Relaxed structures: Si7C

A uniaxial stress strained Si7C along [010]. Positive strain is tensile. The atoms and the rest of the lattice relaxed, so that the only stress is the imposed one.

Si7C (Pmm2), relaxed in mBEEF (VASP):
{"group": "Pmm2", "cell": {"a": 3.623, "b": 7.32, "c": 5.157}, "sites": [["C", "1a", 0, 0, 0.2576], ["Si", "1b", 0, 0.5, 0.2501], ["Si", "1c", 0.5, 0, 0.0607], ["Si", "1d", 0.5, 0.5, 0.9762], ["Si", "2g", 0, 0.2141, 0.4762], ["Si", "2h", 0.5, 0.2299, 0.7515]]}

Si7C (Pmm2), relaxed in SCAN (VASP):
{"group": "Pmm2", "cell": {"a": 3.63, "b": 7.336, "c": 5.16}, "sites": [["C", "1a", 0, 0, 0.2575], ["Si", "1b", 0, 0.5, 0.2505], ["Si", "1c", 0.5, 0, 0.0604], ["Si", "1d", 0.5, 0.5, 0.976], ["Si", "2g", 0, 0.214, 0.4762], ["Si", "2h", 0.5, 0.2299, 0.7516]]}

Si7C (Pmm2), -2.4% uniaxial strain along [010], relaxed in r2SCAN (VASP):
{"group": "Pmm2", "cell": {"a": 3.638, "b": 7.176, "c": 5.216}, "sites": [["C", "1a", 0, 0, 0.2567], ["Si", "1b", 0, 0.5, 0.2486], ["Si", "1c", 0.5, 0, 0.0633], ["Si", "1d", 0.5, 0.5, 0.9769], ["Si", "2g", 0, 0.2145, 0.4771], ["Si", "2h", 0.5, 0.2283, 0.7501]]}

Si7C (Pmm2), -2.4% uniaxial strain along [010], relaxed in PBEsol (VASP):
{"group": "Pmm2", "cell": {"a": 3.624, "b": 7.17, "c": 5.21}, "sites": [["C", "1a", 0, 0, 0.2548], ["Si", "1b", 0, 0.5, 0.2497], ["Si", "1c", 0.5, 0, 0.0687], ["Si", "1d", 0.5, 0.5, 0.9735], ["Si", "2g", 0, 0.2134, 0.4757], ["Si", "2h", 0.5, 0.2258, 0.7509]]}

Si7C (Pmm2), -2.4% uniaxial strain along [010], relaxed in LDA (GPAW):
{"group": "Pmm2", "cell": {"a": 3.604, "b": 7.132, "c": 5.181}, "sites": [["C", "1a", 0, 0, 0.2548], ["Si", "1b", 0, 0.5, 0.2498], ["Si", "1c", 0.5, 0, 0.0688], ["Si", "1d", 0.5, 0.5, 0.9734], ["Si", "2g", 0, 0.2135, 0.4756], ["Si", "2h", 0.5, 0.2257, 0.751]]}

Si7C (Pmm2), -2.4% uniaxial strain along [010], relaxed in mBEEF (VASP):
{"group": "Pmm2", "cell": {"a": 3.626, "b": 7.144, "c": 5.202}, "sites": [["C", "1a", 0, 0, 0.2565], ["Si", "1b", 0, 0.5, 0.2483], ["Si", "1c", 0.5, 0, 0.0628], ["Si", "1d", 0.5, 0.5, 0.9776], ["Si", "2g", 0, 0.2145, 0.4774], ["Si", "2h", 0.5, 0.2285, 0.75]]}

Si7C (Pmm2), -2.4% uniaxial strain along [010], relaxed in SCAN (VASP):
{"group": "Pmm2", "cell": {"a": 3.633, "b": 7.16, "c": 5.206}, "sites": [["C", "1a", 0, 0, 0.2567], ["Si", "1b", 0, 0.5, 0.2485], ["Si", "1c", 0.5, 0, 0.0625], ["Si", "1d", 0.5, 0.5, 0.9773], ["Si", "2g", 0, 0.2146, 0.4775], ["Si", "2h", 0.5, 0.2287, 0.75]]}

Si7C (Pmm2), -2.4% uniaxial strain along [010], relaxed in HSE06 (VASP):
{"group": "Pmm2", "cell": {"a": 3.633, "b": 7.153, "c": 5.217}, "sites": [["C", "1a", 0, 0, 0.2577], ["Si", "1b", 0, 0.5, 0.2466], ["Si", "1c", 0.5, 0, 0.0623], ["Si", "1d", 0.5, 0.5, 0.9787], ["Si", "2g", 0, 0.2147, 0.4781], ["Si", "2h", 0.5, 0.2288, 0.7492]]}

Si7C (Pmm2), -1.2% uniaxial strain along [010], relaxed in r2SCAN (VASP):
{"group": "Pmm2", "cell": {"a": 3.636, "b": 7.264, "c": 5.193}, "sites": [["C", "1a", 0, 0, 0.2572], ["Si", "1b", 0, 0.5, 0.2495], ["Si", "1c", 0.5, 0, 0.0621], ["Si", "1d", 0.5, 0.5, 0.9763], ["Si", "2g", 0, 0.2142, 0.4766], ["Si", "2h", 0.5, 0.2291, 0.7509]]}

Si7C (Pmm2), -1.2% uniaxial strain along [010], relaxed in PBEsol (VASP):
{"group": "Pmm2", "cell": {"a": 3.622, "b": 7.258, "c": 5.185}, "sites": [["C", "1a", 0, 0, 0.2551], ["Si", "1b", 0, 0.5, 0.2511], ["Si", "1c", 0.5, 0, 0.0675], ["Si", "1d", 0.5, 0.5, 0.9728], ["Si", "2g", 0, 0.2131, 0.4749], ["Si", "2h", 0.5, 0.2266, 0.7518]]}

Si7C (Pmm2), -1.2% uniaxial strain along [010], relaxed in LDA (GPAW):
{"group": "Pmm2", "cell": {"a": 3.601, "b": 7.22, "c": 5.156}, "sites": [["C", "1a", 0, 0, 0.2553], ["Si", "1b", 0, 0.5, 0.251], ["Si", "1c", 0.5, 0, 0.0674], ["Si", "1d", 0.5, 0.5, 0.9728], ["Si", "2g", 0, 0.2132, 0.4749], ["Si", "2h", 0.5, 0.2267, 0.7519]]}

Si7C (Pmm2), -1.2% uniaxial strain along [010], relaxed in mBEEF (VASP):
{"group": "Pmm2", "cell": {"a": 3.625, "b": 7.232, "c": 5.179}, "sites": [["C", "1a", 0, 0, 0.257], ["Si", "1b", 0, 0.5, 0.2492], ["Si", "1c", 0.5, 0, 0.0617], ["Si", "1d", 0.5, 0.5, 0.977], ["Si", "2g", 0, 0.2143, 0.4768], ["Si", "2h", 0.5, 0.2292, 0.7508]]}

Si7C (Pmm2), -1.2% uniaxial strain along [010], relaxed in SCAN (VASP):
{"group": "Pmm2", "cell": {"a": 3.631, "b": 7.248, "c": 5.183}, "sites": [["C", "1a", 0, 0, 0.257], ["Si", "1b", 0, 0.5, 0.2495], ["Si", "1c", 0.5, 0, 0.0614], ["Si", "1d", 0.5, 0.5, 0.9767], ["Si", "2g", 0, 0.2143, 0.4768], ["Si", "2h", 0.5, 0.2293, 0.7508]]}

Si7C (Pmm2), -1.2% uniaxial strain along [010], relaxed in HSE06 (VASP):
{"group": "Pmm2", "cell": {"a": 3.634, "b": 7.241, "c": 5.192}, "sites": [["C", "1a", 0, 0, 0.2582], ["Si", "1b", 0, 0.5, 0.2474], ["Si", "1c", 0.5, 0, 0.0615], ["Si", "1d", 0.5, 0.5, 0.9779], ["Si", "2g", 0, 0.2144, 0.4775], ["Si", "2h", 0.5, 0.2294, 0.75]]}

Si7C (Pmm2), +1.2% uniaxial strain along [010], relaxed in r2SCAN (VASP):
{"group": "Pmm2", "cell": {"a": 3.629, "b": 7.44, "c": 5.146}, "sites": [["C", "1a", 0, 0, 0.258], ["Si", "1b", 0, 0.5, 0.2517], ["Si", "1c", 0.5, 0, 0.0607], ["Si", "1d", 0.5, 0.5, 0.974], ["Si", "2g", 0, 0.2136, 0.475], ["Si", "2h", 0.5, 0.2301, 0.7528]]}

Si7C (Pmm2), +1.2% uniaxial strain along [010], relaxed in PBEsol (VASP):
{"group": "Pmm2", "cell": {"a": 3.615, "b": 7.434, "c": 5.134}, "sites": [["C", "1a", 0, 0, 0.2562], ["Si", "1b", 0, 0.5, 0.2536], ["Si", "1c", 0.5, 0, 0.065], ["Si", "1d", 0.5, 0.5, 0.9713], ["Si", "2g", 0, 0.2126, 0.4733], ["Si", "2h", 0.5, 0.2283, 0.7537]]}

Si7C (Pmm2), +1.2% uniaxial strain along [010], relaxed in LDA (GPAW):
{"group": "Pmm2", "cell": {"a": 3.59, "b": 7.395, "c": 5.107}, "sites": [["C", "1a", 0, 0, 0.2562], ["Si", "1b", 0, 0.5, 0.2539], ["Si", "1c", 0.5, 0, 0.0648], ["Si", "1d", 0.5, 0.5, 0.9712], ["Si", "2g", 0, 0.2127, 0.4731], ["Si", "2h", 0.5, 0.2283, 0.7539]]}

Si7C (Pmm2), +1.2% uniaxial strain along [010], relaxed in mBEEF (VASP):
{"group": "Pmm2", "cell": {"a": 3.622, "b": 7.408, "c": 5.134}, "sites": [["C", "1a", 0, 0, 0.2582], ["Si", "1b", 0, 0.5, 0.2507], ["Si", "1c", 0.5, 0, 0.0599], ["Si", "1d", 0.5, 0.5, 0.9754], ["Si", "2g", 0, 0.2139, 0.4756], ["Si", "2h", 0.5, 0.2305, 0.7523]]}

Si7C (Pmm2), +1.2% uniaxial strain along [010], relaxed in SCAN (VASP):
{"group": "Pmm2", "cell": {"a": 3.63, "b": 7.424, "c": 5.137}, "sites": [["C", "1a", 0, 0, 0.2583], ["Si", "1b", 0, 0.5, 0.2505], ["Si", "1c", 0.5, 0, 0.0597], ["Si", "1d", 0.5, 0.5, 0.9751], ["Si", "2g", 0, 0.2139, 0.4758], ["Si", "2h", 0.5, 0.2305, 0.7523]]}

Si7C (Pmm2), +1.2% uniaxial strain along [010], relaxed in HSE06 (VASP) (doubtful: the run may have ended in a false, metastable or unconverged electronic or spin state):
{"group": "Pmm2", "cell": {"a": 3.614, "b": 7.417, "c": 5.144}, "sites": [["C", "1a", 0, 0, 0.2573], ["Si", "1b", 0, 0.5, 0.252], ["Si", "1c", 0.5, 0, 0.0621], ["Si", "1d", 0.5, 0.5, 0.9734], ["Si", "2g", 0, 0.2131, 0.4746], ["Si", "2h", 0.5, 0.2294, 0.753]]}

Si7C (Pmm2), +2.4% uniaxial strain along [010], relaxed in r2SCAN (VASP):
{"group": "Pmm2", "cell": {"a": 3.623, "b": 7.528, "c": 5.123}, "sites": [["C", "1a", 0, 0, 0.2584], ["Si", "1b", 0, 0.5, 0.253], ["Si", "1c", 0.5, 0, 0.0599], ["Si", "1d", 0.5, 0.5, 0.9728], ["Si", "2g", 0, 0.2133, 0.474], ["Si", "2h", 0.5, 0.2306, 0.7539]]}

Si7C (Pmm2), +2.4% uniaxial strain along [010], relaxed in PBEsol (VASP):
{"group": "Pmm2", "cell": {"a": 3.603, "b": 7.522, "c": 5.11}, "sites": [["C", "1a", 0, 0, 0.2567], ["Si", "1b", 0, 0.5, 0.2555], ["Si", "1c", 0.5, 0, 0.0635], ["Si", "1d", 0.5, 0.5, 0.9703], ["Si", "2g", 0, 0.2124, 0.472], ["Si", "2h", 0.5, 0.2291, 0.755]]}

Si7C (Pmm2), +2.4% uniaxial strain along [010], relaxed in LDA (GPAW):
{"group": "Pmm2", "cell": {"a": 3.582, "b": 7.483, "c": 5.082}, "sites": [["C", "1a", 0, 0, 0.2568], ["Si", "1b", 0, 0.5, 0.2554], ["Si", "1c", 0.5, 0, 0.0634], ["Si", "1d", 0.5, 0.5, 0.9703], ["Si", "2g", 0, 0.2125, 0.472], ["Si", "2h", 0.5, 0.2291, 0.755]]}

Si7C (Pmm2), +2.4% uniaxial strain along [010], relaxed in mBEEF (VASP):
{"group": "Pmm2", "cell": {"a": 3.621, "b": 7.495, "c": 5.111}, "sites": [["C", "1a", 0, 0, 0.2588], ["Si", "1b", 0, 0.5, 0.2513], ["Si", "1c", 0.5, 0, 0.0592], ["Si", "1d", 0.5, 0.5, 0.9745], ["Si", "2g", 0, 0.2137, 0.475], ["Si", "2h", 0.5, 0.231, 0.7531]]}

Si7C (Pmm2), +2.4% uniaxial strain along [010], relaxed in SCAN (VASP):
{"group": "Pmm2", "cell": {"a": 3.621, "b": 7.512, "c": 5.113}, "sites": [["C", "1a", 0, 0, 0.2586], ["Si", "1b", 0, 0.5, 0.2523], ["Si", "1c", 0.5, 0, 0.0593], ["Si", "1d", 0.5, 0.5, 0.9733], ["Si", "2g", 0, 0.2136, 0.4746], ["Si", "2h", 0.5, 0.2308, 0.7536]]}

Si7C (Pmm2), +2.4% uniaxial strain along [010], relaxed in B1WC (VASP):
{"group": "Pmm2", "cell": {"a": 3.593, "b": 7.491, "c": 5.097}, "sites": [["C", "1a", 0, 0, 0.2577], ["Si", "1b", 0, 0.5, 0.2539], ["Si", "1c", 0.5, 0, 0.0621], ["Si", "1d", 0.5, 0.5, 0.9716], ["Si", "2g", 0, 0.2128, 0.4728], ["Si", "2h", 0.5, 0.2297, 0.7545]]}

Si7C (Pmm2), +2.4% uniaxial strain along [010], relaxed in HSE06 (VASP) (doubtful: the run may have ended in a false, metastable or unconverged electronic or spin state):
{"group": "Pmm2", "cell": {"a": 3.608, "b": 7.505, "c": 5.121}, "sites": [["C", "1a", 0, 0, 0.2578], ["Si", "1b", 0, 0.5, 0.2531], ["Si", "1c", 0.5, 0, 0.0612], ["Si", "1d", 0.5, 0.5, 0.9723], ["Si", "2g", 0, 0.2129, 0.4738], ["Si", "2h", 0.5, 0.2299, 0.754]]}

Si7C (Pmm2), +2.4% uniaxial strain along [010], other dimensions held, relaxed in r2SCAN (VASP):
{"group": "Pmm2", "cell": {"a": 3.635, "b": 7.528, "c": 5.17}, "sites": [["C", "1a", 0, 0, 0.2592], ["Si", "1b", 0, 0.5, 0.2515], ["Si", "1c", 0.5, 0, 0.0596], ["Si", "1d", 0.5, 0.5, 0.9734], ["Si", "2g", 0, 0.2134, 0.4748], ["Si", "2h", 0.5, 0.2305, 0.7534]]}

Si7C (Pmm2), +2.4% uniaxial strain along [010], other dimensions held, relaxed in PBEsol (VASP):
{"group": "Pmm2", "cell": {"a": 3.619, "b": 7.522, "c": 5.159}, "sites": [["C", "1a", 0, 0, 0.2574], ["Si", "1b", 0, 0.5, 0.2541], ["Si", "1c", 0.5, 0, 0.0628], ["Si", "1d", 0.5, 0.5, 0.9712], ["Si", "2g", 0, 0.2125, 0.4728], ["Si", "2h", 0.5, 0.2291, 0.7544]]}

Si7C (Pmm2), +2.4% uniaxial strain along [010], other dimensions held, relaxed in LDA (GPAW):
{"group": "Pmm2", "cell": {"a": 3.598, "b": 7.483, "c": 5.131}, "sites": [["C", "1a", 0, 0, 0.2575], ["Si", "1b", 0, 0.5, 0.254], ["Si", "1c", 0.5, 0, 0.0628], ["Si", "1d", 0.5, 0.5, 0.9711], ["Si", "2g", 0, 0.2126, 0.4728], ["Si", "2h", 0.5, 0.2291, 0.7544]]}

Si7C (Pmm2), +2.4% uniaxial strain along [010], other dimensions held, relaxed in mBEEF (VASP):
{"group": "Pmm2", "cell": {"a": 3.623, "b": 7.495, "c": 5.157}, "sites": [["C", "1a", 0, 0, 0.2592], ["Si", "1b", 0, 0.5, 0.2505], ["Si", "1c", 0.5, 0, 0.0589], ["Si", "1d", 0.5, 0.5, 0.9747], ["Si", "2g", 0, 0.2138, 0.4753], ["Si", "2h", 0.5, 0.2309, 0.753]]}

Si7C (Pmm2), +2.4% uniaxial strain along [010], other dimensions held, relaxed in SCAN (VASP):
{"group": "Pmm2", "cell": {"a": 3.63, "b": 7.512, "c": 5.16}, "sites": [["C", "1a", 0, 0, 0.2593], ["Si", "1b", 0, 0.5, 0.2507], ["Si", "1c", 0.5, 0, 0.0589], ["Si", "1d", 0.5, 0.5, 0.974], ["Si", "2g", 0, 0.2137, 0.4754], ["Si", "2h", 0.5, 0.2308, 0.7531]]}

Si7C (Pmm2), +2.4% uniaxial strain along [010], other dimensions held, relaxed in HSE06 (VASP):
{"group": "Pmm2", "cell": {"a": 3.634, "b": 7.505, "c": 5.169}, "sites": [["C", "1a", 0, 0, 0.2596], ["Si", "1b", 0, 0.5, 0.249], ["Si", "1c", 0.5, 0, 0.0596], ["Si", "1d", 0.5, 0.5, 0.9747], ["Si", "2g", 0, 0.2133, 0.4762], ["Si", "2h", 0.5, 0.2305, 0.7523]]}
